Relaxed structures: Ba

In pure Ba, a fraction x of the Ba atoms was replaced by Cs. Every composition used one cell of 4 atoms, and the atoms and the lattice relaxed.

Ba (Im-3m), relaxed in PBE (SIESTA):
{"group": "Im-3m", "cell": {"a": 4.84}, "sites": [["Ba", "2a", 0, 0, 0]]}

CsBa3 (Fm-3m), relaxed in PBEsol (VASP):
{"group": "Fm-3m", "cell": {"a": 10.125}, "sites": [["Ba", "4b", 0, 0, 0.5], ["Ba", "8c", 0.25, 0.25, 0.25], ["Cs", "4a", 0, 0, 0]]}

CsBa3 (Fm-3m), relaxed in r2SCAN (VASP):
{"group": "Fm-3m", "cell": {"a": 10.572}, "sites": [["Ba", "4b", 0, 0, 0.5], ["Ba", "8c", 0.25, 0.25, 0.25], ["Cs", "4a", 0, 0, 0]]}

CsBa3 (Fm-3m), relaxed in PBE (SIESTA):
{"group": "Fm-3m", "cell": {"a": 9.899}, "sites": [["Ba", "4b", 0, 0, 0.5], ["Ba", "8c", 0.25, 0.25, 0.25], ["Cs", "4a", 0, 0, 0]]}

CsBa (Pm-3m), relaxed in PBEsol (VASP):
{"group": "Pm-3m", "cell": {"a": 5.332}, "sites": [["Ba", "1b", 0.5, 0.5, 0.5], ["Cs", "1a", 0, 0, 0]]}

CsBa (Pm-3m), relaxed in LDA (GPAW):
{"group": "Pm-3m", "cell": {"a": 5.141}, "sites": [["Ba", "1b", 0.5, 0.5, 0.5], ["Cs", "1a", 0, 0, 0]]}

CsBa (Pm-3m), relaxed in PBE (SIESTA):
{"group": "Pm-3m", "cell": {"a": 5.097}, "sites": [["Ba", "1b", 0.5, 0.5, 0.5], ["Cs", "1a", 0, 0, 0]]}

Cs3Ba (Fm-3m), unstable to distortion according to a learned potential, relaxed in PBEsol (VASP):
{"group": "Fm-3m", "cell": {"a": 11.324}, "sites": [["Ba", "4b", 0, 0, 0.5], ["Cs", "4a", 0, 0, 0], ["Cs", "8c", 0.25, 0.25, 0.25]]}

Cs3Ba (Fm-3m), unstable to distortion according to a learned potential, relaxed in PBE (SIESTA):
{"group": "Fm-3m", "cell": {"a": 10.633}, "sites": [["Ba", "4a", 0, 0, 0], ["Cs", "4b", 0, 0, 0.5], ["Cs", "8c", 0.25, 0.25, 0.25]]}

Cs (Im-3m), relaxed in LDA (GPAW):
{"group": "Im-3m", "cell": {"a": 5.76}, "sites": [["Cs", "2a", 0, 0, 0]]}

Cs (Im-3m), relaxed in PBE (SIESTA):
{"group": "Im-3m", "cell": {"a": 5.516}, "sites": [["Cs", "2a", 0, 0, 0]]}
